Relaxed structures: HfMoN2

In HfMoN2, every Mo atom was replaced by Cr or W. Each began in the structure of HfMoN2, and the atoms and the lattice relaxed within its symmetry.

HfCrN2 (P-3m1), spin-polarized, relaxed in PBE (Quantum ESPRESSO):
{"group": "P-3m1", "cell": {"a": 3.054, "c": 5.3}, "sites": [["Cr", "1b", 0, 0, 0.5], ["Hf", "1a", 0, 0, 0], ["N", "2d", "1/3", "2/3", 0.7306]]}

HfCrN2 (P-3m1), held on the lattice of HfMoN2, spin-polarized, relaxed in PBE (Quantum ESPRESSO):
{"group": "P-3m1", "cell": {"a": 2.962, "c": 5.806}, "sites": [["Cr", "1b", 0, 0, 0.5], ["Hf", "1a", 0, 0, 0], ["N", "2d", "1/3", "2/3", 0.7241]]}
